Computed properties of Au2B3 (P63/mmc)

This crystal was built from Ru2B3 (P63/mmc) by replacing Ru by Au.

GPAW relaxed the cell in PBE, with GPAW's PBE PAW data sets, plane waves to 550 eV, Gaussian smearing of 0.1 eV. A copy was also relaxed with the machine-learned potential PET-OMat-S.

Computing times, on virtual CPUs of a shared server
Method | k-points | One run
PBE (GPAW) | 12×12×2 | 3.1 min on 2 CPUs
MS2 (VASP) | 12×12×2 | not given
PET-OMat-S | n/a | under 1 s on 1 CPU
One run is the wall time to compute the 10-atom cell from scratch, at fixed geometry with those k-points, plus any analysis of its bands, orbitals and charges, which differs between methods.

A machine-learned potential finds that this structure, once disturbed, distorts and gains at least 194 meV per atom. The density of states is a broadened average over interpolated bands, and can be 20% or more from the value at the Fermi level itself.

Hexagonal, P63/mmc (No. 194), with a = 3.038 Å, c = 15.237 Å
B 2d (2/3, 1/3, 1/4), 4f (2/3, 1/3, 0.0020)
Au 4f (1/3, 2/3, 0.1529)

At 0 K, PET-OMat-S finds a vibration that is very soft or unstable. In PBE it is unstable against its elements.

Method | Formation energy (eV/atom) | Volume per atom (Å³) | Density of states at E_F (states/eV per atom)
PBE | 0.688 | 12.18 | 0.30
PET-OMat-S | 0.683 | 12.05 | n/a

It has no band gap in PBE, and the states at the Fermi level are mainly Au d and B p. With 16×16×3 k-points in place of 12×12×2, PBE gives a density of states at E_F of 0.26 states/eV per atom.